Relaxed structures: La2RuAgC

In La2RuAgC, one Ag atom in 6 was replaced by Mg or Cd. All runs used one cell of 30 atoms, in which the atoms and the lattice relaxed.

La2RuAgC (P4/mmm), relaxed in r2SCAN+SOC:
{"group": "P4/mmm", "cell": {"a": 5.357, "c": 3.899}, "sites": [["Ag", "1c", 0.5, 0.5, 0], ["C", "1b", 0, 0, 0.5], ["La", "2e", 0, 0.5, 0.5], ["Ru", "1a", 0, 0, 0]]}

La2RuAgC (P4/mmm), relaxed in HSE06:
{"group": "P4/mmm", "cell": {"a": 5.357, "c": 3.884}, "sites": [["Ag", "1c", 0.5, 0.5, 0], ["C", "1b", 0, 0, 0.5], ["La", "2e", 0, 0.5, 0.5], ["Ru", "1a", 0, 0, 0]]}

Mg substituting for Ag in La2RuAgC (P4/mmm), 1 in 6, relaxed in r2SCAN:
{"group": "I4/mmm", "cell": {"a": 7.587, "c": 23.452}, "sites": [["Ag", "2b", 0, 0, 0.5], ["Ag", "4e", 0, 0, 0.1636], ["Ag", "4e", 0, 0, 0.3312], ["C", "4d", 0, 0.5, 0.25], ["C", "8g", 0, 0.5, 0.0834], ["La", "8f", 0.25, 0.25, 0.25], ["La", "16m", 0.2465, 0.2465, 0.4148], ["Mg", "2a", 0, 0, 0], ["Ru", "4c", 0, 0.5, 0], ["Ru", "8g", 0, 0.5, 0.1666]]}

Mg substituting for Ag in La2RuAgC (P4/mmm), 1 in 6, relaxed in PBEsol:
{"group": "I4/mmm", "cell": {"a": 7.464, "c": 23.33}, "sites": [["Ag", "2b", 0, 0, 0.5], ["Ag", "4e", 0, 0, 0.1637], ["Ag", "4e", 0, 0, 0.3311], ["C", "4d", 0, 0.5, 0.25], ["C", "8g", 0, 0.5, 0.0833], ["La", "8f", 0.25, 0.25, 0.25], ["La", "16m", 0.2459, 0.2459, 0.4148], ["Mg", "2a", 0, 0, 0], ["Ru", "4c", 0, 0.5, 0], ["Ru", "8g", 0, 0.5, 0.1666]]}

Mg substituting for Ag in La2RuAgC (P4/mmm), 1 in 6, relaxed in r2SCAN+SOC:
{"group": "I4/mmm", "cell": {"a": 7.586, "c": 23.444}, "sites": [["Ag", "2b", 0, 0, 0.5], ["Ag", "4e", 0, 0, 0.1635], ["Ag", "4e", 0, 0, 0.3312], ["C", "4d", 0, 0.5, 0.25], ["C", "8g", 0, 0.5, 0.0834], ["La", "8f", 0.25, 0.25, 0.25], ["La", "16m", 0.2464, 0.2464, 0.415], ["Mg", "2a", 0, 0, 0], ["Ru", "4c", 0, 0.5, 0], ["Ru", "8g", 0, 0.5, 0.1666]]}

Mg substituting for Ag in La2RuAgC (P4/mmm), 1 in 6, relaxed in HSE06:
{"group": "I4/mmm", "cell": {"a": 7.581, "c": 23.35}, "sites": [["Ag", "2b", 0, 0, 0.5], ["Ag", "4e", 0, 0, 0.164], ["Ag", "4e", 0, 0, 0.3315], ["C", "4d", 0, 0.5, 0.25], ["C", "8g", 0, 0.5, 0.0834], ["La", "8f", 0.25, 0.25, 0.25], ["La", "16m", 0.2473, 0.2473, 0.415], ["Mg", "2a", 0, 0, 0], ["Ru", "4c", 0, 0.5, 0], ["Ru", "8g", 0, 0.5, 0.1665]]}

Cd substituting for Ag in La2RuAgC (P4/mmm), 1 in 6, relaxed in r2SCAN:
{"group": "I4/mmm", "cell": {"a": 7.584, "c": 23.447}, "sites": [["Ag", "2b", 0, 0, 0.5], ["Ag", "4e", 0, 0, 0.1658], ["Ag", "4e", 0, 0, 0.3318], ["C", "4d", 0, 0.5, 0.25], ["C", "8g", 0, 0.5, 0.0834], ["Cd", "2a", 0, 0, 0], ["La", "8f", 0.25, 0.25, 0.25], ["La", "16m", 0.2478, 0.2478, 0.4154], ["Ru", "4c", 0, 0.5, 0], ["Ru", "8g", 0, 0.5, 0.1667]]}

Cd substituting for Ag in La2RuAgC (P4/mmm), 1 in 6, relaxed in PBEsol:
{"group": "I4/mmm", "cell": {"a": 7.462, "c": 23.323}, "sites": [["Ag", "2b", 0, 0, 0.5], ["Ag", "4e", 0, 0, 0.1656], ["Ag", "4e", 0, 0, 0.3318], ["C", "4d", 0, 0.5, 0.25], ["C", "8g", 0, 0.5, 0.0833], ["Cd", "2a", 0, 0, 0], ["La", "8f", 0.25, 0.25, 0.25], ["La", "16m", 0.2475, 0.2475, 0.4154], ["Ru", "4c", 0, 0.5, 0], ["Ru", "8g", 0, 0.5, "1/6"]]}

Cd substituting for Ag in La2RuAgC (P4/mmm), 1 in 6, relaxed in r2SCAN+SOC:
{"group": "I4/mmm", "cell": {"a": 7.582, "c": 23.439}, "sites": [["Ag", "2b", 0, 0, 0.5], ["Ag", "4e", 0, 0, 0.1657], ["Ag", "4e", 0, 0, 0.3319], ["C", "4d", 0, 0.5, 0.25], ["C", "8g", 0, 0.5, 0.0834], ["Cd", "2a", 0, 0, 0], ["La", "8f", 0.25, 0.25, 0.25], ["La", "16m", 0.2478, 0.2478, 0.4155], ["Ru", "4c", 0, 0.5, 0], ["Ru", "8g", 0, 0.5, 0.1666]]}

Cd substituting for Ag in La2RuAgC (P4/mmm), 1 in 6, relaxed in HSE06:
{"group": "I4/mmm", "cell": {"a": 7.58, "c": 23.347}, "sites": [["Ag", "2b", 0, 0, 0.5], ["Ag", "4e", 0, 0, 0.1656], ["Ag", "4e", 0, 0, 0.332], ["C", "4d", 0, 0.5, 0.25], ["C", "8g", 0, 0.5, 0.0834], ["Cd", "2a", 0, 0, 0], ["La", "8f", 0.25, 0.25, 0.25], ["La", "16m", 0.2481, 0.2481, 0.4156], ["Ru", "4c", 0, 0.5, 0], ["Ru", "8g", 0, 0.5, 0.1666]]}
